Relaxed structures: BaO

In BaO, one O atom in 24 was replaced by P or As. All runs used one cell of 48 atoms, in which the atoms and the lattice relaxed.

BaO (P63/mmc), relaxed in PBEsol0:
{"group": "P6_3/mmc", "cell": {"a": 3.737, "c": 6.526}, "sites": [["Ba", "2d", "1/3", "2/3", 0.75], ["O", "2a", 0, 0, 0]]}

P substituting for O in BaO (P63/mmc), 1 in 24, spin-polarized, relaxed in HSE06:
{"group": "R-3", "cell": {"a": 13.254, "c": 19.926}, "sites": [["Ba", "18f", 0.0003, 0.1822, 0.0921], ["Ba", "18f", 0.0022, 0.6711, 0.0787], ["Ba", "18f", 0.0031, 0.8372, 0.2513], ["Ba", "18f", 0.0032, 0.166, 0.4175], ["O", "3b", 0, 0, 0.5], ["O", "6c", 0, 0, 0.1642], ["O", "6c", 0, 0, 0.3321], ["O", "9d", 0, 0.5, 0.5], ["O", "9e", 0, 0.5, 0], ["O", "18f", 0.0032, 0.5035, 0.1651], ["O", "18f", 0.0147, 0.5068, 0.3335], ["P", "3a", 0, 0, 0]]}

P substituting for O in BaO (P63/mmc), 1 in 24, spin-polarized, relaxed in PBEsol:
{"group": "R-3", "cell": {"a": 13.124, "c": 19.723}, "sites": [["Ba", "18f", 0.0008, 0.1829, 0.0909], ["Ba", "18f", 0.002, 0.6646, 0.7459], ["Ba", "18f", 0.0026, 0.1655, 0.4172], ["Ba", "18f", 0.003, 0.8367, 0.2506], ["O", "3b", 0, 0, 0.5], ["O", "6c", 0, 0, 0.1626], ["O", "6c", 0, 0, 0.3313], ["O", "9d", 0, 0.5, 0.5], ["O", "9e", 0, 0.5, 0], ["O", "18f", 0.0041, 0.5023, 0.1651], ["O", "18f", 0.0137, 0.5058, 0.3337], ["P", "3a", 0, 0, 0]]}

P substituting for O in BaO (P63/mmc), 1 in 24, spin-polarized, relaxed in r2SCAN:
{"group": "R-3", "cell": {"a": 13.272, "c": 19.98}, "sites": [["Ba", "18f", 0.0006, 0.1829, 0.0914], ["Ba", "18f", 0.0021, 0.6645, 0.7457], ["Ba", "18f", 0.003, 0.1656, 0.4173], ["Ba", "18f", 0.0031, 0.8371, 0.2509], ["O", "3b", 0, 0, 0.5], ["O", "6c", 0, 0, 0.1638], ["O", "6c", 0, 0, 0.3318], ["O", "9d", 0, 0.5, 0.5], ["O", "9e", 0, 0.5, 0], ["O", "18f", 0.0037, 0.5028, 0.1651], ["O", "18f", 0.014, 0.5063, 0.3336], ["P", "3a", 0, 0, 0]]}

P substituting for O in BaO (P63/mmc), 1 in 24, spin-polarized, relaxed in PBEsol0:
{"group": "R-3", "cell": {"a": 13.094, "c": 19.697}, "sites": [["Ba", "18f", 0.0007, 0.1833, 0.0913], ["Ba", "18f", 0.002, 0.6645, 0.7457], ["Ba", "18f", 0.0029, 0.1656, 0.4172], ["Ba", "18f", 0.0031, 0.8371, 0.2505], ["O", "3b", 0, 0, 0.5], ["O", "6c", 0, 0, 0.1632], ["O", "6c", 0, 0, 0.3317], ["O", "9d", 0, 0.5, 0.5], ["O", "9e", 0, 0.5, 0], ["O", "18f", 0.0039, 0.5024, 0.1651], ["O", "18f", 0.0134, 0.506, 0.3337], ["P", "3a", 0, 0, 0]]}

As substituting for O in BaO (P63/mmc), 1 in 24, spin-polarized, relaxed in HSE06:
{"group": "R-3", "cell": {"a": 13.276, "c": 19.967}, "sites": [["As", "3a", 0, 0, 0], ["Ba", "18f", 0.0005, 0.1841, 0.0936], ["Ba", "18f", 0.0025, 0.672, 0.0778], ["Ba", "18f", 0.0036, 0.8379, 0.2517], ["Ba", "18f", 0.0037, 0.1659, 0.4176], ["O", "3b", 0, 0, 0.5], ["O", "6c", 0, 0, 0.1648], ["O", "6c", 0, 0, 0.3323], ["O", "9d", 0, 0.5, 0.5], ["O", "9e", 0, 0.5, 0], ["O", "18f", 0.0036, 0.5039, 0.1648], ["O", "18f", 0.0168, 0.5079, 0.3334]]}

As substituting for O in BaO (P63/mmc), 1 in 24, spin-polarized, relaxed in PBEsol:
{"group": "R-3", "cell": {"a": 13.144, "c": 19.756}, "sites": [["As", "3a", 0, 0, 0], ["Ba", "18f", 0.001, 0.1851, 0.0922], ["Ba", "18f", 0.0023, 0.6714, 0.0785], ["Ba", "18f", 0.0031, 0.1654, 0.4173], ["Ba", "18f", 0.0035, 0.8374, 0.2508], ["O", "3b", 0, 0, 0.5], ["O", "6c", 0, 0, 0.1631], ["O", "6c", 0, 0, 0.3315], ["O", "9d", 0, 0.5, 0.5], ["O", "9e", 0, 0.5, 0], ["O", "18f", 0.0045, 0.5025, 0.1649], ["O", "18f", 0.0154, 0.5068, 0.3337]]}

As substituting for O in BaO (P63/mmc), 1 in 24, spin-polarized, relaxed in r2SCAN:
{"group": "R-3", "cell": {"a": 13.292, "c": 20.012}, "sites": [["As", "3a", 0, 0, 0], ["Ba", "18f", 0.0008, 0.1849, 0.0927], ["Ba", "18f", 0.0024, 0.6716, 0.0783], ["Ba", "18f", 0.0034, 0.1655, 0.4174], ["Ba", "18f", 0.0036, 0.8377, 0.2511], ["O", "3b", 0, 0, 0.5], ["O", "6c", 0, 0, 0.1643], ["O", "6c", 0, 0, 0.332], ["O", "9d", 0, 0.5, 0.5], ["O", "9e", 0, 0.5, 0], ["O", "18f", 0.0041, 0.503, 0.1649], ["O", "18f", 0.0158, 0.5073, 0.3336]]}

As substituting for O in BaO (P63/mmc), 1 in 24, spin-polarized, relaxed in PBEsol0:
{"group": "R-3", "cell": {"a": 13.113, "c": 19.728}, "sites": [["As", "3a", 0, 0, 0], ["Ba", "18f", 0.0009, 0.1854, 0.0925], ["Ba", "18f", 0.0024, 0.6642, 0.745], ["Ba", "18f", 0.0033, 0.1654, 0.4173], ["Ba", "18f", 0.0036, 0.8377, 0.2508], ["O", "3b", 0, 0, 0.5], ["O", "6c", 0, 0, 0.1637], ["O", "6c", 0, 0, 0.3319], ["O", "9d", 0, 0.5, 0.5], ["O", "9e", 0, 0.5, 0], ["O", "18f", 0.0043, 0.5026, 0.1649], ["O", "18f", 0.0151, 0.5069, 0.3337]]}
